Relaxed structures from a DFT study of interstitial Si in HfO2 (Pca21)

They can include metastable forms and reference structures, such as a clean host or a free molecule. Learned potentials proposed many of the starting structures, and made any amorphous part.

A periodic cell (Hf32O64Si, charge +4), relaxed in r2SCAN:
97
Lattice="10.4923 0 0 5.2462 -10.0601 0 5.2462 0 -10.1175" pbc="T T T"
Hf 10.68 -8.926 -10.067
Hf 8.051 -1.095 -10.03
Hf 13.272 -1.133 -10.034
Hf 15.789 -3.674 -9.917
Hf 10.503 -3.641 -9.883
Hf 13.005 -6.383 -9.792
Hf 18.466 -6.469 -9.724
O 17.159 -5.103 -8.877
O 14.47 -4.967 -8.937
O 14.632 -9.944 -8.838
O 19.833 -9.892 -8.8
O 11.863 -5.081 -8.8
O 9.269 -4.963 -8.831
O 6.727 -0.101 -8.8
O 11.925 -0.092 -8.842
O 16.785 -7.65 -8.626
O 14.147 -7.45 -8.552
O 11.522 -7.64 -8.501
O 8.805 -2.337 -8.489
O 13.984 -2.272 -8.416
O 6.071 -2.793 -8.202
O 11.336 -2.757 -8.226
O 8.776 -7.31 -8.085
Hf 15.659 -6.179 -7.667
Hf 7.773 -3.857 -7.566
Hf 18.232 -8.952 -7.498
Hf 13.044 -8.886 -7.496
Hf 10.428 -6.187 -7.477
Hf 13.003 -3.813 -7.539
Hf 5.124 -1.177 -7.478
Hf 10.373 -1.175 -7.491
O 6.575 -5.306 -6.374
O 14.469 -4.823 -6.409
O 9.107 -9.91 -6.302
O 14.356 -9.942 -6.304
O 11.839 -5.253 -6.251
O 6.512 -0.164 -6.319
O 11.736 -0.183 -6.313
O 9.21 -4.813 -6.223
O 15.027 -7.314 -6.011
O 7.194 -2.85 -5.868
O 17.617 -7.908 -5.791
O 12.439 -7.848 -5.846
O 9.826 -7.249 -5.776
O 12.408 -2.862 -5.792
O 4.535 -2.212 -5.781
O 9.831 -2.225 -5.737
Hf 10.687 -8.896 -5.055
Hf 8.081 -6.239 -5.147
Hf 13.48 -6.173 -5.142
Hf 5.537 -3.906 -5.072
Hf 8.057 -1.258 -5.063
Hf 13.282 -1.193 -5.062
Hf 15.885 -8.896 -5.039
Hf 10.796 -3.893 -4.931
O 14.979 -5.228 -3.949
O 7.165 -4.909 -3.914
O 14.452 -9.917 -3.791
O 9.206 -9.835 -3.791
O 12.403 -4.934 -3.805
O 6.596 -0.329 -3.81
O 11.814 -0.232 -3.812
O 9.911 -5.478 -3.521
O 11.218 -8.014 -3.337
O 16.273 -7.926 -3.256
O 8.278 -7.269 -3.3
O 13.611 -7.262 -3.259
O 5.815 -2.808 -3.319
O 8.537 -2.265 -3.288
O 3.278 -2.134 -3.327
O 11.197 -2.813 -3.221
Hf 12.904 -9.109 -2.589
Hf 4.968 -1.13 -2.57
Hf 7.55 -9.014 -2.543
Hf 10.224 -1.211 -2.52
Hf 11.791 -6.321 -2.418
Hf 7.371 -3.635 -2.359
Hf 4.867 -6.353 -2.315
Si 9.092 -6.258 -2.343
Hf 12.892 -3.524 -2.202
O 13.572 -5.351 -1.437
O 8.31 -5.226 -1.382
O 5.787 -4.874 -1.308
O 11.141 -4.794 -1.322
O 6.339 -0.123 -1.256
O 9.004 -9.858 -1.229
O 14.258 -9.901 -1.224
O 9.828 -7.161 -1.187
O 1.131 -0.198 -1.247
O 4.199 -2.399 -0.989
O 7.052 -7.817 -0.88
O 12.319 -7.758 -0.946
O 9.55 -2.289 -0.85
O 6.906 -2.664 -0.614
O 4.427 -7.306 -0.523
O 1.714 -2.66 -0.546
Hf 10.61 -8.825 -0.034

A periodic cell (Hf32O64Si), relaxed in r2SCAN:
97
Lattice="10.4923 0 0 5.2462 -10.0601 0 5.2462 0 -10.1175" pbc="T T T"
Hf 10.647 -8.899 -10.111
Hf 13.222 -6.241 -10.083
Hf 18.637 -6.078 -10.081
Hf 10.7 -3.817 -10.081
Hf 13.278 -1.182 -10.096
Hf 8.062 -1.132 -10.109
Hf 15.939 -3.781 -10.024
O 19.752 -9.871 -8.855
O 14.524 -9.831 -8.851
O 14.517 -4.833 -8.915
O 6.637 -0.185 -8.871
O 11.898 -0.185 -8.863
O 11.901 -5.204 -8.833
O 17.164 -5.199 -8.783
O 9.317 -4.82 -8.782
O 11.186 -7.898 -8.312
O 16.444 -7.896 -8.322
O 5.97 -2.845 -8.26
O 11.222 -2.822 -8.271
O 13.836 -2.187 -8.321
O 8.568 -2.149 -8.276
O 8.572 -7.206 -8.25
O 13.782 -7.17 -8.245
Hf 15.578 -6.201 -7.654
Hf 12.928 -8.896 -7.591
Hf 18.172 -8.884 -7.586
Hf 7.725 -3.856 -7.555
Hf 12.931 -3.847 -7.593
Hf 5.056 -1.163 -7.577
Hf 10.321 -1.153 -7.591
Hf 10.303 -6.243 -7.543
O 14.349 -4.827 -6.374
O 6.463 -0.216 -6.361
O 9.061 -9.897 -6.344
O 14.315 -9.886 -6.327
O 6.434 -5.25 -6.329
O 11.711 -5.241 -6.327
O 9.072 -4.871 -6.302
O 11.685 -0.199 -6.32
O 12.35 -7.896 -5.826
O 15.041 -7.215 -5.825
O 12.401 -2.883 -5.775
O 4.527 -2.174 -5.776
O 9.796 -2.232 -5.789
O 7.14 -7.924 -5.747
O 9.74 -7.226 -5.722
O 7.147 -2.926 -5.742
Hf 13.32 -6.228 -5.192
Hf 10.634 -8.936 -5.094
Hf 7.925 -6.179 -5.113
Hf 5.363 -3.897 -5.053
Hf 8.057 -1.259 -5.116
Hf 13.265 -1.185 -5.057
Hf 15.881 -8.889 -5.043
Hf 10.694 -3.893 -5.033
O 12.035 -5.21 -3.861
O 6.614 -0.436 -3.874
O 14.534 -9.996 -3.833
O 9.191 -9.85 -3.823
O 6.577 -5.209 -3.828
O 14.499 -4.894 -3.812
O 9.103 -4.785 -3.825
O 11.863 -0.222 -3.797
O 13.663 -7.403 -3.399
O 11.2 -8.29 -3.26
O 3.309 -2.161 -3.252
O 5.838 -7.919 -3.22
O 8.385 -7.081 -3.159
O 5.83 -2.888 -3.214
O 11.189 -2.933 -3.242
O 8.544 -2.182 -3.217
Hf 12.989 -9.24 -2.642
Si 9.487 -5.941 -2.606
Hf 7.516 -3.806 -2.552
Hf 7.609 -8.907 -2.525
Hf 13.016 -3.876 -2.455
Hf 10.35 -1.267 -2.519
Hf 5.007 -1.15 -2.531
Hf 11.837 -6.641 -2.352
Hf 4.872 -6.214 -2.434
O 8.908 -4.934 -1.368
O 14.347 -9.915 -1.26
O 9.067 -9.826 -1.291
O 6.399 -5.24 -1.256
O 1.197 -0.174 -1.289
O 6.487 -0.225 -1.29
O 11.765 -5.047 -1.081
O 3.97 -4.575 -1.136
O 12.41 -7.857 -0.777
O 7.141 -7.92 -0.697
O 7.162 -2.858 -0.709
O 1.901 -2.736 -0.712
O 9.765 -2.2 -0.716
O 4.581 -2.062 -0.661
O 4.537 -7.187 -0.642
O 9.763 -7.196 -0.613
Hf 10.646 -8.871 -0.018

A periodic cell (Hf32O64Si), relaxed in r2SCAN:
97
Lattice="10.4923 0 0 5.2462 -10.0601 0 5.2462 0 -10.1175" pbc="T T T"
Hf 18.548 -6.216 -10.086
Hf 10.623 -3.803 -10.073
Hf 13.296 -1.245 -10.074
Hf 16 -3.9 -10.05
Hf 12.237 -6.599 -9.8
O 14.522 -9.836 -8.865
O 6.634 -0.172 -8.869
O 11.902 -0.178 -8.861
O 19.76 -9.854 -8.844
O 17.237 -5.153 -8.805
O 9.248 -4.806 -8.828
O 11.714 -5.071 -8.671
O 14.5 -4.434 -8.652
O 11.22 -7.82 -8.387
O 16.44 -7.882 -8.342
O 6.02 -2.781 -8.277
O 11.209 -2.752 -8.33
O 8.593 -2.135 -8.299
O 8.573 -7.185 -8.246
O 13.757 -2.033 -8.192
O 13.678 -7.152 -8.135
Hf 15.509 -6.117 -7.7
Hf 18.165 -8.875 -7.579
Hf 7.709 -3.806 -7.551
Hf 5.063 -1.174 -7.564
Hf 10.32 -1.135 -7.578
Hf 12.961 -8.923 -7.546
Hf 10.226 -6.147 -7.475
Hf 12.948 -3.795 -7.524
O 9.089 -9.852 -6.315
O 14.322 -9.884 -6.305
O 6.432 -5.21 -6.318
O 11.69 -5.22 -6.253
O 9.062 -4.84 -6.302
O 14.302 -4.848 -6.255
O 6.467 -0.21 -6.325
O 11.703 -0.179 -6.328
O 7.16 -7.905 -5.772
O 12.394 -7.922 -5.782
O 15.037 -7.229 -5.767
O 4.557 -2.185 -5.761
O 9.789 -2.182 -5.776
O 9.786 -7.203 -5.74
O 7.166 -2.874 -5.72
O 12.402 -2.836 -5.726
Hf 10.679 -8.917 -5.068
Hf 7.998 -6.219 -5.052
Hf 13.32 -6.249 -5.08
Hf 13.308 -1.169 -5.055
Hf 15.912 -8.882 -5.044
Hf 5.412 -3.884 -5.04
Hf 10.679 -3.84 -5.035
Hf 8.051 -1.204 -5.034
O 9.319 -9.909 -3.801
O 14.541 -9.92 -3.782
O 11.955 -5.227 -3.809
O 9.279 -4.859 -3.827
O 14.549 -4.878 -3.766
O 6.666 -0.244 -3.793
O 11.93 -0.218 -3.806
O 6.667 -5.263 -3.743
O 11.302 -7.922 -3.338
O 8.615 -7.246 -3.32
O 3.356 -2.209 -3.254
O 5.983 -7.917 -3.235
O 13.869 -7.245 -3.218
O 5.977 -2.925 -3.192
O 11.218 -2.92 -3.213
O 8.579 -2.242 -3.227
Hf 10.441 -6.214 -2.727
Hf 7.758 -8.932 -2.579
Hf 12.973 -8.932 -2.535
Hf 5.087 -6.228 -2.537
Hf 7.719 -3.915 -2.47
Hf 12.992 -3.904 -2.5
Hf 10.324 -1.26 -2.525
Hf 5.088 -1.216 -2.538
O 9.105 -9.947 -1.291
O 14.347 -9.935 -1.275
O 11.827 -5.329 -1.295
O 9.341 -4.853 -1.327
O 1.219 -0.377 -1.291
O 6.497 -0.248 -1.272
O 6.435 -5.249 -1.199
O 3.88 -4.886 -1.241
O 9.979 -7.407 -1.081
O 7.166 -8.208 -0.77
O 12.541 -7.971 -0.682
O 1.98 -2.921 -0.695
O 7.19 -2.924 -0.685
O 4.547 -2.17 -0.718
O 9.786 -2.196 -0.66
O 4.712 -7.212 -0.63
Hf 5.36 -9.109 -0.066
Si 9.389 -6.144 -0.119
Hf 10.743 -8.98 0.001
Hf 2.787 -1.185 -0.007

A periodic cell (Hf32O64Si, charge -2), relaxed in r2SCAN:
97
Lattice="10.4923 0 0 5.2462 -10.0601 0 5.2462 0 -10.1175" pbc="T T T"
Hf 10.663 -8.905 -10.087
Hf 15.905 -8.88 -10.102
Hf 10.643 -3.836 -10.11
Hf 8.036 -1.195 -10.107
Hf 13.332 -1.173 -10.108
O 14.528 -9.866 -8.861
O 17.144 -5.261 -8.889
O 11.906 -5.225 -8.856
O 9.287 -4.873 -8.939
O 14.522 -4.851 -8.867
O 11.945 -0.169 -8.867
O 19.832 -9.926 -8.81
O 6.695 -0.233 -8.823
O 8.597 -7.244 -8.373
O 5.941 -2.891 -8.407
O 8.625 -2.217 -8.352
O 11.209 -7.95 -8.31
O 16.435 -7.899 -8.302
O 13.796 -7.197 -8.31
O 11.19 -2.871 -8.276
O 13.836 -2.175 -8.26
Hf 12.943 -8.89 -7.577
Hf 18.229 -8.887 -7.575
Hf 10.369 -6.227 -7.641
Hf 15.544 -6.211 -7.592
Hf 7.701 -3.897 -7.644
Hf 12.942 -3.856 -7.579
Hf 10.358 -1.143 -7.598
Hf 5.144 -1.25 -7.514
O 9.149 -5.077 -6.551
O 6.384 -5.215 -6.381
O 11.758 -0.133 -6.354
O 9.084 -9.895 -6.31
O 14.366 -9.773 -6.336
O 11.705 -5.218 -6.339
O 14.302 -4.848 -6.338
O 6.443 -0.084 -6.31
O 6.996 -2.535 -6.157
O 12.398 -7.86 -5.769
O 7.134 -7.848 -5.801
O 9.765 -7.248 -5.791
O 15.015 -7.173 -5.75
O 12.411 -2.856 -5.782
O 9.978 -1.911 -5.789
O 4.527 -2.189 -5.697
Hf 15.932 -8.86 -5.074
Hf 13.243 -6.173 -5.069
Hf 7.997 -6.134 -5.07
Hf 10.594 -3.795 -5.1
Hf 13.267 -1.172 -5.059
Hf 10.628 -8.865 -5.05
Hf 5.424 -3.911 -4.963
Si 8.001 -3.465 -5.002
Hf 8.09 -1.019 -4.967
O 9.248 -9.861 -3.789
O 14.511 -9.797 -3.773
O 11.841 -5.212 -3.817
O 9.257 -4.881 -3.769
O 14.444 -4.828 -3.81
O 6.611 -0.195 -3.769
O 11.882 -0.191 -3.806
O 6.478 -5.449 -3.714
O 11.109 -2.854 -3.257
O 5.896 -7.964 -3.193
O 11.18 -7.896 -3.229
O 8.554 -7.22 -3.247
O 13.767 -7.187 -3.223
O 3.253 -2.142 -3.215
O 5.784 -2.92 -3.087
O 8.472 -1.916 -2.809
Hf 12.896 -3.862 -2.559
Hf 7.669 -8.884 -2.529
Hf 12.922 -8.891 -2.5
Hf 5.023 -6.232 -2.519
Hf 10.292 -6.213 -2.533
Hf 7.596 -3.805 -2.487
Hf 10.309 -1.153 -2.478
Hf 5.027 -1.148 -2.508
O 9.061 -9.869 -1.26
O 11.686 -5.228 -1.295
O 3.801 -4.841 -1.306
O 9.052 -4.83 -1.274
O 6.438 -0.179 -1.253
O 14.342 -9.798 -1.207
O 6.423 -5.197 -1.238
O 1.213 -0.189 -1.237
O 7.16 -7.884 -0.71
O 12.392 -7.885 -0.722
O 4.553 -7.201 -0.687
O 9.777 -7.197 -0.708
O 1.917 -2.872 -0.749
O 4.536 -2.147 -0.699
O 7.154 -2.857 -0.612
O 9.843 -2.134 -0.632
Hf 8.027 -6.189 -0.011
Hf 13.293 -6.209 -0.022
Hf 10.651 -3.874 -0.023

A periodic cell (Hf32O64Si, charge +1, atomic moments summing to 0.8 μB), relaxed in r2SCAN:
97
Lattice="10.4923 0 0 5.2462 -10.0601 0 5.2462 0 -10.1175" pbc="T T T"
Hf 10.705 -8.872 -10.102
Hf 18.485 -6.265 -10.1
Hf 13.35 -6.237 -10.098
Hf 15.954 -3.857 -10.103
Hf 15.898 -8.922 -10.008
Si 11.076 -1.63 -10.004
Hf 8.073 -1.131 -10.025
Hf 13.532 -1.121 -10.005
O 11.892 -5.239 -8.86
O 14.538 -4.796 -8.857
O 17.312 -10.039 -8.76
O 19.891 -9.856 -8.796
O 17.165 -5.193 -8.847
O 9.263 -4.867 -8.832
O 6.682 -0.176 -8.82
O 14.401 -9.596 -8.725
O 11.165 -2.788 -8.559
O 11.192 -7.858 -8.282
O 16.444 -7.802 -8.275
O 8.581 -7.181 -8.304
O 5.971 -2.836 -8.307
O 8.57 -2.115 -8.268
O 13.784 -7.079 -8.216
O 13.872 -2.165 -8.245
Hf 15.565 -6.159 -7.56
Hf 12.958 -3.854 -7.606
Hf 7.699 -3.829 -7.57
Hf 10.253 -1.012 -7.595
Hf 12.908 -8.804 -7.536
Hf 18.234 -8.79 -7.474
Hf 10.309 -6.205 -7.537
Hf 5.139 -1.158 -7.517
O 9.079 -9.863 -6.297
O 14.308 -9.829 -6.271
O 6.461 -5.181 -6.315
O 11.694 -5.173 -6.334
O 9.075 -4.82 -6.306
O 14.311 -4.777 -6.32
O 6.461 -0.135 -6.278
O 11.678 -0.135 -6.289
O 12.37 -2.81 -5.874
O 9.754 -7.199 -5.778
O 7.145 -2.818 -5.795
O 9.77 -2.162 -5.803
O 7.142 -7.843 -5.704
O 12.378 -7.827 -5.723
O 15.035 -7.15 -5.729
O 4.549 -2.129 -5.71
Hf 13.283 -6.155 -5.054
Hf 10.653 -3.82 -5.054
Hf 13.242 -1.155 -5.086
Hf 15.892 -8.861 -5.023
Hf 10.662 -8.846 -5.027
Hf 8.036 -6.163 -5.018
Hf 5.42 -3.837 -5.046
Hf 8.062 -1.172 -5.037
O 14.526 -9.874 -3.771
O 9.25 -9.834 -3.807
O 6.652 -5.203 -3.79
O 11.905 -5.207 -3.788
O 9.289 -4.832 -3.783
O 14.526 -4.836 -3.787
O 6.645 -0.185 -3.761
O 11.909 -0.186 -3.774
O 5.992 -2.849 -3.274
O 11.23 -2.838 -3.267
O 3.334 -2.178 -3.283
O 5.956 -7.919 -3.195
O 11.192 -7.895 -3.212
O 8.572 -7.19 -3.216
O 13.816 -7.227 -3.248
O 8.601 -2.18 -3.25
Hf 5.046 -1.164 -2.686
Hf 5.061 -6.248 -2.564
Hf 7.716 -8.899 -2.493
Hf 12.954 -8.88 -2.513
Hf 10.317 -6.202 -2.506
Hf 7.717 -3.847 -2.52
Hf 12.944 -3.846 -2.516
Hf 10.355 -1.152 -2.525
O 9.114 -9.96 -1.263
O 14.375 -9.82 -1.258
O 6.515 -5.347 -1.31
O 11.711 -5.22 -1.256
O 3.815 -4.926 -1.279
O 9.094 -4.844 -1.254
O 6.418 -0.376 -1.2
O 1.23 -0.189 -1.245
O 4.656 -2.397 -0.85
O 9.829 -2.209 -0.76
O 12.4 -7.952 -0.722
O 7.217 -7.927 -0.663
O 4.561 -7.178 -0.682
O 9.802 -7.225 -0.69
O 7.104 -2.903 -0.678
O 1.993 -2.837 -0.701
Hf 5.391 -4.227 -0.053

A periodic cell (Hf32O64Si, charge +1, atomic moments summing to 0.8 μB), relaxed in r2SCAN:
97
Lattice="10.4923 0 0 5.2462 -10.0601 0 5.2462 0 -10.1175" pbc="T T T"
Hf 10.607 -8.811 -10.055
Hf 13.271 -6.271 -10.106
Hf 13.354 -1.182 -10.068
Hf 6.597 -1.609 -9.9
O 14.735 -9.979 -8.962
O 17.129 -5.26 -8.875
O 11.916 -5.201 -8.876
O 9.292 -4.809 -8.879
O 19.709 -9.729 -8.791
O 14.507 -4.894 -8.844
O 11.984 -0.201 -8.84
O 6.582 -0.022 -8.661
O 5.949 -2.846 -8.35
O 16.465 -7.893 -8.296
O 11.215 -7.767 -8.318
O 13.847 -7.25 -8.314
O 8.57 -7.147 -8.296
O 11.216 -2.879 -8.304
O 13.828 -2.165 -8.269
O 8.571 -2.168 -8.226
Hf 18.194 -8.863 -7.572
Hf 10.304 -6.156 -7.577
Hf 15.575 -6.224 -7.565
Hf 12.957 -3.861 -7.581
Hf 7.714 -3.847 -7.596
Hf 12.912 -8.816 -7.487
Hf 10.372 -1.223 -7.538
Hf 4.986 -1.096 -7.504
O 14.329 -9.872 -6.381
O 9.048 -9.865 -6.274
O 6.462 -5.226 -6.335
O 11.718 -5.214 -6.34
O 9.08 -4.817 -6.324
O 14.343 -4.844 -6.33
O 11.707 -0.185 -6.3
O 6.438 -0.179 -6.236
O 7.149 -7.871 -5.764
O 9.788 -7.191 -5.765
O 15.019 -7.222 -5.791
O 7.156 -2.864 -5.789
O 12.41 -2.864 -5.78
O 12.385 -7.872 -5.74
O 4.526 -2.183 -5.72
O 9.809 -2.156 -5.723
Hf 15.926 -8.88 -5.063
Hf 8.039 -6.201 -5.068
Hf 13.301 -6.192 -5.052
Hf 5.431 -3.867 -5.066
Hf 10.674 -3.87 -5.054
Hf 8.033 -1.177 -5.102
Hf 10.638 -8.878 -5.017
Hf 13.284 -1.206 -5.007
O 9.283 -9.898 -3.785
O 14.511 -9.859 -3.834
O 6.663 -5.238 -3.804
O 11.893 -5.244 -3.829
O 9.279 -4.859 -3.803
O 14.535 -4.857 -3.821
O 6.681 -0.215 -3.784
O 11.895 -0.213 -3.771
O 8.57 -7.262 -3.259
O 11.237 -2.869 -3.268
O 8.572 -2.184 -3.264
O 5.966 -7.908 -3.246
O 11.216 -7.948 -3.21
O 13.839 -7.201 -3.25
O 5.973 -2.894 -3.235
O 3.368 -2.189 -3.189
Hf 10.308 -6.273 -2.585
Hf 5.097 -6.199 -2.554
Hf 12.968 -3.899 -2.565
Hf 5.181 -1.155 -2.599
Hf 10.287 -1.185 -2.624
Hf 7.67 -8.912 -2.501
Hf 13.001 -8.917 -2.526
Hf 7.715 -3.875 -2.538
O 14.336 -9.935 -1.262
O 9.273 -9.799 -1.304
O 11.743 -5.445 -1.338
O 6.502 -5.253 -1.276
O 9.081 -4.926 -1.303
O 3.925 -4.813 -1.3
O 1.06 -0.159 -1.274
O 6.541 -0.2 -1.274
O 9.966 -2.293 -0.768
O 7.18 -7.946 -0.71
O 12.538 -7.912 -0.692
O 4.569 -7.169 -0.738
O 9.822 -7.19 -0.691
O 12.428 -3.252 -0.712
O 7.265 -2.891 -0.706
O 4.744 -2.057 -0.651
Hf 10.613 -4.185 -0.091
Si 3.662 -0.903 -0.096
Hf 10.841 -8.803 -0.02
Hf 13.34 -6.161 -0.013
Hf 5.493 -3.889 -0.003

A periodic cell (Hf32O64Si, charge +4), relaxed in HSE06:
97
Lattice="10.4923 0 0 5.2462 -10.0601 0 5.2462 0 -10.1175" pbc="T T T"
Hf 10.691 -8.872 -10.07
Hf 13.181 -6.007 -10.111
Hf 13.453 -1.24 -10.05
Hf 16.564 -8.831 -9.953
Si 13.854 -8.697 -9.96
O 14.956 -9.785 -9.058
O 12.603 -9.656 -9.148
O 15.061 -0.155 -8.904
O 17.692 -10.024 -8.766
O 11.868 -5.174 -8.814
O 17.163 -5.188 -8.832
O 14.497 -4.931 -8.841
O 9.278 -4.778 -8.824
O 13.822 -7.466 -8.65
O 8.636 -7.258 -8.46
O 6.049 -2.771 -8.457
O 11.231 -2.752 -8.362
O 13.879 -2.3 -8.276
O 8.559 -2.099 -8.322
O 11.209 -7.833 -8.241
O 16.606 -7.778 -8.184
Hf 10.252 -6.203 -7.579
Hf 15.577 -6.18 -7.569
Hf 7.695 -3.839 -7.581
Hf 10.312 -1.165 -7.56
Hf 12.879 -3.853 -7.518
Hf 5.058 -1.389 -7.39
Hf 18.312 -8.666 -7.252
Hf 12.908 -8.651 -7.234
O 14.25 -9.949 -6.365
O 6.408 -0.115 -6.418
O 9.015 -10.014 -6.267
O 6.397 -5.232 -6.299
O 11.62 -5.235 -6.29
O 9.008 -4.88 -6.282
O 14.296 -4.878 -6.309
O 11.617 -0.119 -6.322
O 14.668 -7.404 -6.091
O 9.469 -7.417 -5.976
O 6.987 -2.8 -5.889
O 9.694 -2.232 -5.862
O 12.308 -2.876 -5.783
O 12.146 -7.782 -5.616
O 17.445 -7.813 -5.609
O 4.413 -2.264 -5.648
Hf 15.766 -8.904 -5.064
Hf 7.977 -1.229 -5.086
Hf 10.527 -8.95 -5.017
Hf 7.99 -6.169 -4.966
Hf 13.219 -6.147 -5
Hf 5.37 -3.901 -4.985
Hf 10.571 -3.869 -5.026
Hf 13.173 -1.246 -4.991
O 6.56 -0.249 -3.85
O 14.427 -9.91 -3.823
O 11.813 -5.274 -3.758
O 9.252 -4.902 -3.755
O 14.448 -4.855 -3.783
O 11.77 -0.216 -3.83
O 9.17 -9.899 -3.736
O 6.609 -5.206 -3.75
O 13.853 -7.256 -3.356
O 11.177 -2.858 -3.292
O 8.552 -2.225 -3.347
O 11.133 -7.975 -3.227
O 5.879 -7.909 -3.218
O 8.566 -7.249 -3.25
O 5.925 -2.861 -3.205
O 3.274 -2.165 -3.175
Hf 7.592 -8.938 -2.646
Hf 12.942 -8.941 -2.608
Hf 10.325 -6.293 -2.508
Hf 5.036 -6.216 -2.5
Hf 12.881 -3.878 -2.547
Hf 7.694 -3.831 -2.494
Hf 5.06 -1.18 -2.501
Hf 10.276 -1.179 -2.531
O 9.093 -4.948 -1.261
O 3.843 -4.794 -1.273
O 1.131 -0.204 -1.263
O 14.309 -9.864 -1.247
O 8.846 -9.824 -1.182
O 11.666 -5.274 -1.24
O 6.447 -5.205 -1.247
O 6.507 -0.218 -1.248
O 12.56 -7.731 -0.923
O 12.358 -2.947 -0.768
O 9.761 -2.293 -0.838
O 7.319 -7.876 -0.717
O 4.635 -7.149 -0.703
O 7.189 -2.88 -0.691
O 4.509 -2.137 -0.723
O 9.772 -7.563 -0.577
Hf 13.349 -6.105 -0.007
Hf 10.65 -3.911 -0.007
Hf 5.418 -3.799 0.001
Hf 2.744 -1.361 -0.021

A periodic cell (Hf32O64Si, charge +3, net moment 1 μB), relaxed in HSE06:
97
Lattice="10.4923 0 0 5.2462 -10.0601 0 5.2462 0 -10.1175" pbc="T T T"
Hf 10.705 -8.876 -10.074
Hf 13.174 -6.012 -10.116
Si 13.869 -8.713 -9.974
Hf 13.458 -1.242 -10.04
Hf 16.578 -8.823 -9.946
O 12.622 -9.64 -9.151
O 14.981 -9.821 -9.095
O 14.472 -4.919 -8.851
O 15.092 -0.174 -8.914
O 17.733 -9.998 -8.772
O 11.85 -5.172 -8.829
O 17.146 -5.192 -8.842
O 9.272 -4.767 -8.828
O 13.883 -7.487 -8.703
O 6.039 -2.773 -8.47
O 8.636 -7.236 -8.446
O 11.23 -2.743 -8.369
O 13.875 -2.292 -8.251
O 8.546 -2.105 -8.318
O 11.201 -7.827 -8.249
O 16.603 -7.775 -8.168
Hf 10.265 -6.185 -7.58
Hf 15.522 -6.187 -7.558
Hf 7.676 -3.852 -7.585
Hf 10.294 -1.159 -7.564
Hf 12.877 -3.868 -7.52
Hf 5.08 -1.386 -7.375
Hf 18.319 -8.656 -7.252
Hf 12.901 -8.52 -7.208
O 14.253 -9.91 -6.387
O 6.412 -0.1 -6.409
O 9.02 -10.008 -6.28
O 6.405 -5.245 -6.308
O 11.578 -5.187 -6.277
O 8.997 -4.867 -6.287
O 14.345 -4.786 -6.302
O 11.628 -0.132 -6.338
O 9.503 -7.4 -5.969
O 14.776 -7.381 -6.008
O 6.974 -2.784 -5.909
O 9.685 -2.208 -5.859
O 12.308 -2.874 -5.775
O 6.998 -7.85 -5.578
O 4.438 -2.227 -5.613
O 12.177 -7.867 -5.452
Hf 15.778 -8.926 -5.068
Hf 13.208 -6.154 -5.083
Hf 7.962 -1.191 -5.116
Hf 10.524 -8.967 -5.004
Hf 7.987 -6.169 -4.976
Hf 5.366 -3.906 -4.988
Hf 10.551 -3.851 -5.012
Hf 13.178 -1.248 -5
O 14.417 -9.91 -3.832
O 11.796 -5.286 -3.774
O 6.601 -5.212 -3.758
O 9.233 -4.9 -3.757
O 14.438 -4.856 -3.796
O 6.547 -0.274 -3.835
O 11.765 -0.235 -3.827
O 9.154 -9.91 -3.737
O 8.542 -2.228 -3.367
O 8.559 -7.249 -3.257
O 13.837 -7.243 -3.336
O 11.166 -2.866 -3.277
O 11.095 -8.017 -3.167
O 5.871 -7.925 -3.208
O 5.914 -2.874 -3.18
O 3.264 -2.175 -3.176
Hf 7.59 -8.939 -2.655
Hf 12.935 -8.926 -2.619
Hf 12.878 -3.9 -2.566
Hf 10.324 -6.303 -2.518
Hf 5.014 -6.228 -2.518
Hf 7.686 -3.83 -2.502
Hf 5.051 -1.182 -2.494
Hf 10.259 -1.18 -2.535
O 14.307 -9.869 -1.253
O 6.443 -5.208 -1.255
O 9.091 -4.959 -1.265
O 3.84 -4.798 -1.278
O 1.125 -0.214 -1.264
O 8.835 -9.844 -1.197
O 11.668 -5.285 -1.248
O 6.504 -0.225 -1.233
O 12.583 -7.736 -0.912
O 12.358 -2.957 -0.772
O 9.754 -2.3 -0.843
O 7.329 -7.881 -0.73
O 4.643 -7.147 -0.696
O 7.195 -2.886 -0.684
O 4.498 -2.143 -0.72
O 9.791 -7.589 -0.621
Hf 13.351 -6.103 -0.006
Hf 10.652 -3.92 -0.018
Hf 5.417 -3.799 -0.008
Hf 2.732 -1.364 -0.016
